Relaxed structures: Y2ScInN4

In Y2ScInN4, a fraction x of the In atoms was replaced by Ga. Every composition used one cell of 16 atoms with 2 of these sites, and the atoms and the lattice relaxed.

Y2ScInN4 (C2/m), relaxed in PBEsol (Quantum ESPRESSO):
{"group": "C2/m", "cell": {"a": 21.87, "b": 3.344, "c": 5.756, "beta": 95.8}, "sites": [["In", "4i", 0.1221, 0, 0.3732], ["N", "4i", 0.0559, 0, 0.6909], ["N", "4i", 0.0574, 0.5, 0.1884], ["N", "4i", 0.1856, 0.5, 0.5614], ["N", "4i", 0.1868, 0, 0.0561], ["Sc", "2a", 0, 0, 0], ["Sc", "2d", 0, 0.5, 0.5], ["Y", "4i", 0.121, 0.5, 0.8736], ["Y", "4i", 0.25, 0, 0.7487]]}
